Relaxed structures: La5YIn6

Films of La5YIn6 were cut with (001) or (010) faces. Each has the bulk's composition, and bare surfaces. Indices refer to the conventional cell of the ordered crystal (Immm). On the cubic axes of the simpler crystal in which Y and La aren't told apart, (001) is of the type {110} and (010) is of the type {100}. The in-plane lattice was held at the bulk's, and all atoms relaxed.

La5YIn6 (Immm), relaxed in PBEsol:
{"group": "Immm", "cell": {"a": 5.455, "b": 7.724, "c": 16.394}, "sites": [["In", "4h", 0, 0.2274, 0.5], ["In", "8l", 0, 0.2622, 0.1609], ["La", "2a", 0, 0, 0], ["La", "4i", 0, 0, 0.3236], ["La", "4j", 0, 0.5, 0.3377], ["Y", "2d", 0, 0.5, 0]]}

The (001) surface of La5YIn6 (Immm), 8.2 Å film, relaxed in r2SCAN:
12
Lattice="5.5445 0 0 0 7.8289 0 0 0 18.7846" pbc="T T F"
La 0 0 6.472
La 0 3.914 6.554
In 2.772 1.827 6.662
In 2.772 6.002 6.662
Y 2.772 0 9.392
In 0 1.836 9.392
La 2.772 3.914 9.392
In 0 5.993 9.392
In 2.772 1.827 12.123
In 2.772 6.002 12.123
La 0 3.914 12.231
La 0 0 12.313

The (001) surface of La5YIn6 (Immm), 8.2 Å film, relaxed in PBEsol:
12
Lattice="5.4547 0 0 0 7.7226 0 0 0 18.7846" pbc="T T F"
La 0 0 6.513
In 2.727 1.795 6.73
La 0 3.861 6.676
In 2.727 5.928 6.73
Y 2.727 0 9.392
In 0 1.794 9.392
La 2.727 3.861 9.392
In 0 5.929 9.392
In 2.727 1.795 12.054
La 0 3.861 12.109
In 2.727 5.928 12.054
La 0 0 12.272

The (010) surface of La5YIn6 (Immm), 7.7 Å film, relaxed in r2SCAN:
24
Lattice="5.5445 0 0 0 16.6629 0 0 0 20.5381" pbc="T T F"
In 0 2.447 6.574
In 0 14.216 6.574
In 2.772 0 6.706
La 2.772 2.897 8.235
La 2.772 13.766 8.235
La 2.772 8.331 8.306
Y 0 0 8.418
La 0 5.423 8.412
La 0 11.24 8.412
In 0 8.331 10.219
In 2.772 0 10.319
In 0 2.638 10.271
In 2.772 5.693 10.267
In 2.772 10.969 10.267
In 0 14.025 10.271
La 2.772 2.908 12.126
Y 2.772 8.331 12.121
La 2.772 13.755 12.126
La 0 0 12.232
La 0 5.435 12.303
La 0 11.228 12.303
In 0 8.331 13.832
In 2.772 5.885 13.964
In 2.772 10.778 13.964

The (010) surface of La5YIn6 (Immm), 7.7 Å film, relaxed in PBEsol:
24
Lattice="5.4547 0 0 0 16.3956 0 0 0 20.5381" pbc="T T F"
In 0 2.394 6.601
In 0 14.001 6.601
In 2.727 0 6.769
La 2.727 2.887 8.279
La 2.727 8.198 8.325
La 2.727 13.508 8.279
La 0 5.39 8.381
La 0 11.005 8.381
Y 0 0 8.468
In 0 8.198 10.242
In 2.727 0 10.296
In 0 2.618 10.253
In 2.727 5.58 10.285
In 2.727 10.816 10.285
In 0 13.778 10.253
Y 2.727 8.198 12.071
La 0 0 12.213
La 2.727 2.808 12.157
La 2.727 13.588 12.157
La 0 5.31 12.259
La 0 11.085 12.259
In 0 8.198 13.769
In 2.727 5.803 13.937
In 2.727 10.592 13.937
